Computed properties of KGaSSe (R3m)

This crystal was built from InGaSSe (R3m; itself made from InSe by substitution) by replacing In by Tl, then replacing Tl by K.

The geometry is from r2SCAN+D3(BJ) (our DFT code, 500 eV cutoff) under symmetry constraints. Single-point runs followed with MGGAC (VASP). Values from the hybrid HSE06+D3(BJ) (our DFT code) and rVV10 (our DFT code) follow a separate relaxation.

Computing times, on virtual CPUs of a shared AMD EPYC server
Method | k-points | One run
r2SCAN+D3(BJ) (our DFT code) | 10×10×10 | 3.3 min on 1 CPU
rVV10 (our DFT code) | 10×10×10 | 94 s on 1 CPU
MGGAC (VASP) | 10×10×10 | not given
r2SCAN+D4 (VASP) | 10×10×10 | not given
HISS (our DFT code) | 6×6×6 | 63 s on 6 CPUs
HSE06+D3(BJ) (our DFT code) | 10×10×10 | 59 s on 16 CPUs
One run is the wall time to compute the 8-atom cell from scratch, at fixed geometry with those k-points, plus any analysis of its bands, orbitals and charges, which differs between methods.

An atom moved by 1.6 Å as the cell relaxed, so its bonds may not be those that it was built with. The formation energy's elemental references include the S8 molecule. HSE06+D3(BJ) (our DFT code): In tests on layered crystals, this functional made a layer's own lattice about 1% too small, and put the layers about 3% too close. MGGAC is a meta-GGA whose exchange comes from a model hole and depends on the kinetic energy density alone.

The crystal is trigonal (R3m). Its primitive cell in fractional coordinates:
a, b, c = 3.739, 3.739, 14.941 Å; α, β, γ = 97.19°, 90°, 60°
S 0.2106 0.5788 0.3682
S 0.1085 0.7831 0.6746
Ga 0.9067 0.1867 0.28
Ga 0.412 0.1761 0.7641
Se 0.7133 0.5735 0.8602
Se 0.6057 0.7886 0.183
K 0.9926 0.0147 0.0221
K 0.493 0.0139 0.5209

Property | r2SCAN+D3(BJ) | HSE06+D3(BJ) | rVV10 | MGGAC
Band gap (eV) | 1.48 | 1.95 | 0.91 | 1.97
Formation energy (eV/atom) | −0.996 | −1.027 | −0.846 | n/a
Volume per atom (Å³) | 22.37 | 21.61 | 23.67 | n/a
Highest phonon at Γ (cm⁻¹) | 320 | n/a | 291 | n/a

In r2SCAN+D3(BJ) the valence edge is mainly Se p. Local-orbital vdW-DF2 in the program SIESTA disagrees on the volume per atom, giving 25.94 Å³.

At 0 K, r2SCAN+D3(BJ) finds no imaginary vibration at the zone centre.